Relaxed structures: TaNbP2

In TaNbP2, every P atom was replaced by N, Sb or Bi. Each began in the structure of TaNbP2, and the atoms and the lattice relaxed within its symmetry.

TaNbP2 (Imm2), relaxed in r2SCAN (VASP):
{"group": "Imm2", "cell": {"a": 3.332, "b": 3.341, "c": 11.446}, "sites": [["Nb", "2a", 0, 0, 0.5001], ["P", "2a", 0, 0, 0.9162], ["P", "2b", 0, 0.5, 0.1679], ["Ta", "2b", 0, 0.5, 0.7505]]}

TaNbSb2 (Imm2), relaxed in PBEsol (VASP):
{"group": "Imm2", "cell": {"a": 3.687, "b": 3.711, "c": 12.097}, "sites": [["Nb", "2a", 0, 0, 0.4981], ["Sb", "2a", 0, 0, 0.9192], ["Sb", "2b", 0, 0.5, 0.1689], ["Ta", "2b", 0, 0.5, 0.7485]]}

TaNbBi2 (Imm2), relaxed in PBEsol (VASP):
{"group": "Imm2", "cell": {"a": 3.774, "b": 3.832, "c": 12.365}, "sites": [["Bi", "2a", 0, 0, 0.9196], ["Bi", "2b", 0, 0.5, 0.1695], ["Nb", "2a", 0, 0, 0.4969], ["Ta", "2b", 0, 0.5, 0.7488]]}

TaNbBi2 (Imm2), relaxed in r2SCAN (VASP):
{"group": "Imm2", "cell": {"a": 3.81, "b": 3.846, "c": 12.578}, "sites": [["Bi", "2a", 0, 0, 0.9187], ["Bi", "2b", 0, 0.5, 0.1692], ["Nb", "2a", 0, 0, 0.4978], ["Ta", "2b", 0, 0.5, 0.749]]}

TaNbBi2 (Imm2), relaxed in PW91 (SIESTA):
{"group": "Imm2", "cell": {"a": 3.842, "b": 3.896, "c": 12.648}, "sites": [["Bi", "2a", 0, 0, 0.9192], ["Bi", "2b", 0, 0.5, 0.1693], ["Nb", "2a", 0, 0, 0.4973], ["Ta", "2b", 0, 0.5, 0.749]]}
